Relaxed structures: PtSn2

In PtSn2, one Sn atom in 16 was replaced by Nb, Ru or Ta. All runs used one cell of 24 atoms, in which the atoms and the lattice relaxed.

PtSn2 (Fm-3m), relaxed in r2SCAN+rVV10+SOC (our DFT code):
{"group": "Fm-3m", "cell": {"a": 6.446}, "sites": [["Pt", "4a", 0, 0, 0], ["Sn", "8c", 0.25, 0.25, 0.25]]}

PtSn2 (Fm-3m), relaxed in optB88-vdW (CP2K):
{"group": "Fm-3m", "cell": {"a": 6.632}, "sites": [["Pt", "4a", 0, 0, 0], ["Sn", "8c", 0.25, 0.25, 0.25]]}

Nb substituting for Sn in PtSn2 (Fm-3m), 1 in 16, relaxed in r2SCAN (our DFT code):
{"group": "F-43m", "cell": {"a": 12.917}, "sites": [["Nb", "4a", 0, 0, 0], ["Pt", "16e", 0.1198, 0.1198, 0.1198], ["Pt", "16e", 0.1231, 0.1231, 0.6231], ["Sn", "4b", 0, 0, 0.5], ["Sn", "4c", 0.25, 0.25, 0.25], ["Sn", "4d", 0.25, 0.25, 0.75], ["Sn", "24f", 0, 0, 0.2463], ["Sn", "24g", 0.0011, 0.25, 0.25]]}

Nb substituting for Sn in PtSn2 (Fm-3m), 1 in 16, relaxed in PBEsol (our DFT code):
{"group": "F-43m", "cell": {"a": 12.864}, "sites": [["Nb", "4a", 0, 0, 0], ["Pt", "16e", 0.1198, 0.1198, 0.1198], ["Pt", "16e", 0.1235, 0.1235, 0.6235], ["Sn", "4b", 0, 0, 0.5], ["Sn", "4c", 0.25, 0.25, 0.25], ["Sn", "4d", 0.25, 0.25, 0.75], ["Sn", "24f", 0, 0, 0.2461], ["Sn", "24g", 0.0012, 0.25, 0.25]]}

Nb substituting for Sn in PtSn2 (Fm-3m), 1 in 16, relaxed in r2SCAN+rVV10+SOC (our DFT code):
{"group": "F-43m", "cell": {"a": 12.848}, "sites": [["Nb", "4a", 0, 0, 0], ["Pt", "16e", 0.1202, 0.1202, 0.1202], ["Pt", "16e", 0.1233, 0.1233, 0.6233], ["Sn", "4b", 0, 0, 0.5], ["Sn", "4c", 0.25, 0.25, 0.25], ["Sn", "4d", 0.25, 0.25, 0.75], ["Sn", "24f", 0, 0, 0.2466], ["Sn", "24g", 0.0009, 0.25, 0.25]]}

Nb substituting for Sn in PtSn2 (Fm-3m), 1 in 16, relaxed in HSE06 (our DFT code):
{"group": "F-43m", "cell": {"a": 12.882}, "sites": [["Nb", "4a", 0, 0, 0], ["Pt", "16e", 0.1199, 0.1199, 0.1199], ["Pt", "16e", 0.1229, 0.1229, 0.6229], ["Sn", "4b", 0, 0, 0.5], ["Sn", "4c", 0.25, 0.25, 0.25], ["Sn", "4d", 0.25, 0.25, 0.75], ["Sn", "24f", 0, 0, 0.2462], ["Sn", "24g", 0.0009, 0.25, 0.25]]}

Nb substituting for Sn in PtSn2 (Fm-3m), 1 in 16, relaxed in optB88-vdW (CP2K):
{"group": "F-43m", "cell": {"a": 13.219}, "sites": [["Nb", "4a", 0, 0, 0], ["Pt", "16e", 0.1167, 0.1167, 0.1167], ["Pt", "16e", 0.1239, 0.1239, 0.6239], ["Sn", "4b", 0, 0, 0.5], ["Sn", "4c", 0.25, 0.25, 0.25], ["Sn", "4d", 0.25, 0.25, 0.75], ["Sn", "24f", 0, 0, 0.2458], ["Sn", "24g", 0.0016, 0.25, 0.25]]}

Ru substituting for Sn in PtSn2 (Fm-3m), 1 in 16, relaxed in r2SCAN (our DFT code):
{"group": "F-43m", "cell": {"a": 12.863}, "sites": [["Pt", "16e", 0.1238, 0.1238, 0.6238], ["Pt", "16e", 0.1263, 0.1263, 0.1263], ["Ru", "4a", 0, 0, 0], ["Sn", "4b", 0, 0, 0.5], ["Sn", "4c", 0.25, 0.25, 0.25], ["Sn", "4d", 0.25, 0.25, 0.75], ["Sn", "24f", 0, 0, 0.2386], ["Sn", "24g", 0.0005, 0.25, 0.75]]}

Ru substituting for Sn in PtSn2 (Fm-3m), 1 in 16, relaxed in PBEsol (our DFT code):
{"group": "F-43m", "cell": {"a": 12.809}, "sites": [["Pt", "16e", 0.1238, 0.1238, 0.6238], ["Pt", "16e", 0.1262, 0.1262, 0.1262], ["Ru", "4a", 0, 0, 0], ["Sn", "4b", 0, 0, 0.5], ["Sn", "4c", 0.25, 0.25, 0.25], ["Sn", "4d", 0.25, 0.25, 0.75], ["Sn", "24f", 0, 0, 0.2386], ["Sn", "24g", 0.0006, 0.25, 0.75]]}

Ru substituting for Sn in PtSn2 (Fm-3m), 1 in 16, relaxed in r2SCAN+rVV10+SOC (our DFT code):
{"group": "F-43m", "cell": {"a": 12.792}, "sites": [["Pt", "16e", 0.1239, 0.1239, 0.6239], ["Pt", "16e", 0.1265, 0.1265, 0.1265], ["Ru", "4a", 0, 0, 0], ["Sn", "4b", 0, 0, 0.5], ["Sn", "4c", 0.25, 0.25, 0.25], ["Sn", "4d", 0.25, 0.25, 0.75], ["Sn", "24f", 0, 0, 0.2388], ["Sn", "24g", 0.0006, 0.25, 0.75]]}

Ru substituting for Sn in PtSn2 (Fm-3m), 1 in 16, relaxed in HSE06 (our DFT code):
{"group": "F-43m", "cell": {"a": 12.827}, "sites": [["Pt", "16e", 0.1238, 0.1238, 0.6238], ["Pt", "16e", 0.1265, 0.1265, 0.1265], ["Ru", "4a", 0, 0, 0], ["Sn", "4b", 0, 0, 0.5], ["Sn", "4c", 0.25, 0.25, 0.25], ["Sn", "4d", 0.25, 0.25, 0.75], ["Sn", "24f", 0, 0, 0.2382], ["Sn", "24g", 0.0005, 0.25, 0.75]]}

Ru substituting for Sn in PtSn2 (Fm-3m), 1 in 16, relaxed in optB88-vdW (CP2K):
{"group": "F-43m", "cell": {"a": 13.167}, "sites": [["Pt", "16e", 0.1239, 0.1239, 0.1239], ["Pt", "16e", 0.1239, 0.1239, 0.6239], ["Ru", "4a", 0, 0, 0], ["Sn", "4b", 0, 0, 0.5], ["Sn", "4c", 0.25, 0.25, 0.25], ["Sn", "4d", 0.25, 0.25, 0.75], ["Sn", "24f", 0, 0, 0.239], ["Sn", "24g", 0.0004, 0.25, 0.75]]}

Ta substituting for Sn in PtSn2 (Fm-3m), 1 in 16, relaxed in r2SCAN (our DFT code):
{"group": "F-43m", "cell": {"a": 12.926}, "sites": [["Pt", "16e", 0.1179, 0.1179, 0.1179], ["Pt", "16e", 0.1236, 0.1236, 0.6236], ["Sn", "4b", 0, 0, 0.5], ["Sn", "4c", 0.25, 0.25, 0.25], ["Sn", "4d", 0.25, 0.25, 0.75], ["Sn", "24f", 0, 0, 0.2473], ["Sn", "24g", 0.0014, 0.25, 0.25], ["Ta", "4a", 0, 0, 0]]}

Ta substituting for Sn in PtSn2 (Fm-3m), 1 in 16, relaxed in PBEsol (our DFT code):
{"group": "F-43m", "cell": {"a": 12.873}, "sites": [["Pt", "16e", 0.1181, 0.1181, 0.1181], ["Pt", "16e", 0.124, 0.124, 0.624], ["Sn", "4b", 0, 0, 0.5], ["Sn", "4c", 0.25, 0.25, 0.25], ["Sn", "4d", 0.25, 0.25, 0.75], ["Sn", "24f", 0, 0, 0.2471], ["Sn", "24g", 0.0015, 0.25, 0.25], ["Ta", "4a", 0, 0, 0]]}

Ta substituting for Sn in PtSn2 (Fm-3m), 1 in 16, relaxed in r2SCAN+rVV10+SOC (our DFT code):
{"group": "F-43m", "cell": {"a": 12.853}, "sites": [["Pt", "16e", 0.1186, 0.1186, 0.1186], ["Pt", "16e", 0.1235, 0.1235, 0.6235], ["Sn", "4b", 0, 0, 0.5], ["Sn", "4c", 0.25, 0.25, 0.25], ["Sn", "4d", 0.25, 0.25, 0.75], ["Sn", "24f", 0, 0, 0.2474], ["Sn", "24g", 0.0011, 0.25, 0.25], ["Ta", "4a", 0, 0, 0]]}

Ta substituting for Sn in PtSn2 (Fm-3m), 1 in 16, relaxed in HSE06 (our DFT code):
{"group": "F-43m", "cell": {"a": 12.889}, "sites": [["Pt", "16e", 0.1186, 0.1186, 0.1186], ["Pt", "16e", 0.1231, 0.1231, 0.6231], ["Sn", "4b", 0, 0, 0.5], ["Sn", "4c", 0.25, 0.25, 0.25], ["Sn", "4d", 0.25, 0.25, 0.75], ["Sn", "24f", 0, 0, 0.2469], ["Sn", "24g", 0.0011, 0.25, 0.25], ["Ta", "4a", 0, 0, 0]]}

Ta substituting for Sn in PtSn2 (Fm-3m), 1 in 16, relaxed in optB88-vdW (CP2K):
{"group": "F-43m", "cell": {"a": 13.226}, "sites": [["Pt", "16e", 0.1148, 0.1148, 0.1148], ["Pt", "16e", 0.1243, 0.1243, 0.6243], ["Sn", "4b", 0, 0, 0.5], ["Sn", "4c", 0.25, 0.25, 0.25], ["Sn", "4d", 0.25, 0.25, 0.75], ["Sn", "24f", 0, 0, 0.247], ["Sn", "24g", 0.0019, 0.25, 0.25], ["Ta", "4a", 0, 0, 0]]}
